Relaxed structures: Ag2HgSiSSe3

In Ag2HgSiSSe3, every Ag atom was replaced by Li, Na, K or Au. Each began in the structure of Ag2HgSiSSe3, and the atoms and the lattice relaxed within its symmetry.

Ag2HgSiSSe3 (Cm), relaxed in PBEsol (GPAW):
{"group": "Cm", "cell": {"a": 8.146, "b": 8.187, "c": 7.063, "beta": 124.75}, "sites": [["Ag", "4b", 0.0158, 0.2296, 0.9994], ["Hg", "2a", 0.4781, 0, 0.5074], ["S", "2a", 0.3813, 0.5, 0.7269], ["Se", "2a", 0.3419, 0, 0.7717], ["Se", "4b", 0.3958, 0.2792, 0.2751], ["Si", "2a", 0.4968, 0.5, 0.5205]]}

Ag2HgSiSSe3 (Cm), relaxed in r2SCAN (VASP):
{"group": "Cm", "cell": {"a": 8.29, "b": 8.159, "c": 7.15, "beta": 124.8}, "sites": [["Ag", "4b", 0.4736, 0.2762, 0.9973], ["Hg", "2a", 0.0467, 0.5, 0.5022], ["S", "2a", 0.1246, 0, 0.2856], ["Se", "2a", 0.1644, 0.5, 0.2265], ["Se", "4b", 0.0967, 0.2191, 0.7201], ["Si", "2a", 0.0026, 0, 0.4755]]}

Ag2HgSiSSe3 (Cm), relaxed in r2SCAN-L (VASP):
{"group": "Cm", "cell": {"a": 8.415, "b": 8.148, "c": 7.152, "beta": 125.09}, "sites": [["Ag", "4b", 0.4639, 0.2808, 0.9978], ["Hg", "2a", 0.0612, 0.5, 0.5008], ["S", "2a", 0.1326, 0, 0.2955], ["Se", "2a", 0.1703, 0.5, 0.2182], ["Se", "4b", 0.0908, 0.22, 0.7194], ["Si", "2a", 0.0053, 0, 0.4757]]}

Li2HgSiSSe3 (Cm), relaxed in r2SCAN (VASP):
{"group": "Cm", "cell": {"a": 8.031, "b": 8.112, "c": 6.918, "beta": 124.92}, "sites": [["Hg", "2a", 0.4967, 0, 0.5065], ["Li", "4b", 0.0042, 0.2381, 0.0007], ["S", "2a", 0.4019, 0.5, 0.7467], ["Se", "2a", 0.3471, 0, 0.7707], ["Se", "4b", 0.3832, 0.2828, 0.265], ["Si", "2a", 0.0007, 0, 0.5202]]}

Na2HgSiSSe3 (Cm), relaxed in PBEsol (GPAW):
{"group": "Cm", "cell": {"a": 7.695, "b": 8.039, "c": 6.771, "beta": 109.52}, "sites": [["Hg", "2a", 0.0308, 0.5, 0.497], ["Na", "4b", 0.4262, 0.2547, 0.0373], ["S", "2a", 0.1784, 0, 0.2579], ["Se", "2a", 0.2293, 0.5, 0.2281], ["Se", "4b", 0.0808, 0.216, 0.6989], ["Si", "2a", 0.0262, 0, 0.469]]}

K2HgSiSSe3 (Cm), unstable to distortion according to a learned potential, relaxed in PBEsol (GPAW):
{"group": "Cm", "cell": {"a": 7.855, "b": 8.149, "c": 7.245, "beta": 106.04}, "sites": [["Hg", "2a", 0.028, 0.5, 0.5004], ["K", "4b", 0.418, 0.2378, 0.0383], ["S", "2a", 0.1922, 0, 0.2726], ["Se", "2a", 0.2453, 0.5, 0.2591], ["Se", "4b", 0.0743, 0.2135, 0.6757], ["Si", "2a", 0.0287, 0, 0.4643]]}

K2HgSiSSe3 (Cm), unstable to distortion according to a learned potential, relaxed in r2SCAN (VASP):
{"group": "Cm", "cell": {"a": 7.951, "b": 8.212, "c": 7.276, "beta": 106.18}, "sites": [["Hg", "2a", 0.035, 0.5, 0.5083], ["K", "4b", 0.4171, 0.2352, 0.0384], ["S", "2a", 0.1906, 0, 0.2741], ["Se", "2a", 0.2471, 0.5, 0.2594], ["Se", "4b", 0.0719, 0.2106, 0.6729], ["Si", "2a", 0.0282, 0, 0.4602]]}

Au2HgSiSSe3 (Cm), relaxed in r2SCAN-L (VASP):
{"group": "Cm", "cell": {"a": 8.901, "b": 7.938, "c": 7.309, "beta": 126.87}, "sites": [["Au", "4b", 0.4033, 0.3058, 0.986], ["Hg", "2a", 0.1186, 0, 0.5055], ["S", "2a", 0.3406, 0.5, 0.6932], ["Se", "2a", 0.4821, 0, 0.7882], ["Se", "4b", 0.3813, 0.2313, 0.2962], ["Si", "2a", 0.0439, 0.5, 0.5243]]}

Na2HgSiSSe3 (Cm), held on the lattice of Ag2HgSiSSe3, relaxed in HSE06 (VASP):
{"group": "Cm", "cell": {"a": 8.136, "b": 8.203, "c": 7.234, "beta": 123.79}, "sites": [["Hg", "2a", 0.4692, 0, 0.5079], ["Na", "4b", 0.0215, 0.2299, 0.9987], ["S", "2a", 0.3671, 0.5, 0.7027], ["Se", "2a", 0.3264, 0, 0.7603], ["Se", "4b", 0.4117, 0.2812, 0.2946], ["Si", "2a", 0.4921, 0.5, 0.5181]]}

Na2HgSiSSe3 (Cm), held on the lattice of Ag2HgSiSSe3, relaxed in PBEsol (GPAW):
{"group": "Cm", "cell": {"a": 8.142, "b": 8.189, "c": 7.065, "beta": 124.73}, "sites": [["Hg", "2a", 0.4456, 0, 0.5122], ["Na", "4b", 0.0359, 0.2257, 0.9899], ["S", "2a", 0.3452, 0.5, 0.6894], ["Se", "2a", 0.3225, 0, 0.7857], ["Se", "4b", 0.4268, 0.2761, 0.2967], ["Si", "2a", 0.4826, 0.5, 0.515]]}

Na2HgSiSSe3 (Cm), held on the lattice of Ag2HgSiSSe3, relaxed in r2SCAN (VASP):
{"group": "Cm", "cell": {"a": 8.29, "b": 8.158, "c": 7.149, "beta": 124.8}, "sites": [["Hg", "2a", 0.0522, 0.5, 0.494], ["Na", "4b", 0.4683, 0.2725, 0.0025], ["S", "2a", 0.1417, 0, 0.3062], ["Se", "2a", 0.1764, 0.5, 0.2247], ["Se", "4b", 0.0805, 0.2208, 0.7071], ["Si", "2a", 0.0109, 0, 0.4805]]}
